SrHfB4C4 (P4/m)

SrHfB4C4 was derived from SrZrB4C4 (P4/m; itself made from LaB2C2 by substitution) by replacing Zr by Hf.

Method
We optimised the atoms and lattice with plane-wave PBEsol in VASP, keeping the symmetry. For comparison we relaxed it with the machine-learned potential PET-OMAD-S.

Computing times, on virtual CPUs of a shared server
Method | k-points | One run
PBEsol (VASP) | 6×6×10 | not given
r2SCAN (GPAW) | 6×6×10 | 3.1 min on 4 CPUs
PET-OMAD-S | n/a | under 1 s on 1 CPU
One run is the wall time to compute the 10-atom cell from scratch, at fixed geometry with those k-points, plus any analysis of its bands, orbitals and charges, which differs between methods.

The density of states is a broadened average over interpolated bands, and can be 20% or more from the value at the Fermi level itself. The formation energy's elemental references include diamond-cubic C.

Structure
The crystal is tetragonal (P4/m). Its primitive cell in extended XYZ format, in Å:
10
Lattice="-5.3422 0 0 0 5.3422 0 0 0 -3.4488" pbc="T T T"
B -1.963 0.751 -1.724
B -0.751 3.379 -1.724
B -3.379 4.591 -1.724
B -4.591 1.963 -1.724
C -1.839 4.441 -1.724
C -0.901 1.839 -1.724
C -4.441 3.504 -1.724
C -3.504 0.901 -1.724
Sr 0 0 0
Hf -2.671 2.671 0

Stability
At 0 K, PET-OMAD-S finds no imaginary vibration in a supercell of 80 atoms.

Properties
Property | Method and value
Formation energy (eV/atom) | PBEsol gives −0.253, PET-OMAD-S gives −0.239
Volume per atom (Å³) | PBEsol gives 9.84, PET-OMAD-S gives 9.82
Bulk modulus (GPa) | PET-OMAD-S gives 184
Density of states at E_F (states/eV per atom) | PBEsol gives 0.09

It has no band gap in PBEsol.